Relaxed structures: CrCu3

Superlattices of CrCu3 and HfCu3 were built with (001) interfaces. Each has n planes of Cr and then n of Hf, and n was varied. Each stands free: its atoms and lattice relaxed, so the two kinds of layer share one in-plane lattice. The two pure crystals are given unstrained, in the same structure.

CrCu3 (Pm-3m), spin-polarized, not the ground state, relaxed in PBEsol (Quantum ESPRESSO):
{"group": "Pm-3m", "cell": {"a": 3.652}, "sites": [["Cr", "1a", 0, 0, 0], ["Cu", "3c", 0, 0.5, 0.5]]}

CrCu3 (Pm-3m), spin-polarized, not the ground state, relaxed in rMS-RPBEl (VASP) (doubtful):
{"group": "Pm-3m", "cell": {"a": 3.697}, "sites": [["Cr", "1a", 0, 0, 0], ["Cu", "3c", 0, 0.5, 0.5]]}

HfCrCu6 (P4/mmm), 1 + 1 superlattice, spin-polarized, relaxed in r2SCAN (VASP):
{"group": "P4/mmm", "cell": {"a": 3.787, "c": 7.531}, "sites": [["Cr", "1b", 0, 0, 0.5], ["Cu", "1c", 0.5, 0.5, 0], ["Cu", "1d", 0.5, 0.5, 0.5], ["Cu", "4i", 0, 0.5, 0.2572], ["Hf", "1a", 0, 0, 0]]}

HfCrCu6 (P4/mmm), 1 + 1 superlattice, spin-polarized, relaxed in rMS-RPBEl (VASP):
{"group": "P4/mmm", "cell": {"a": 3.774, "c": 7.589}, "sites": [["Cr", "1b", 0, 0, 0.5], ["Cu", "1c", 0.5, 0.5, 0], ["Cu", "1d", 0.5, 0.5, 0.5], ["Cu", "4i", 0, 0.5, 0.2553], ["Hf", "1a", 0, 0, 0]]}

HfCu3 (Pm-3m), unstable to distortion according to a learned potential, relaxed in rMS-RPBEl (VASP):
{"group": "Pm-3m", "cell": {"a": 3.872}, "sites": [["Cu", "3c", 0, 0.5, 0.5], ["Hf", "1a", 0, 0, 0]]}
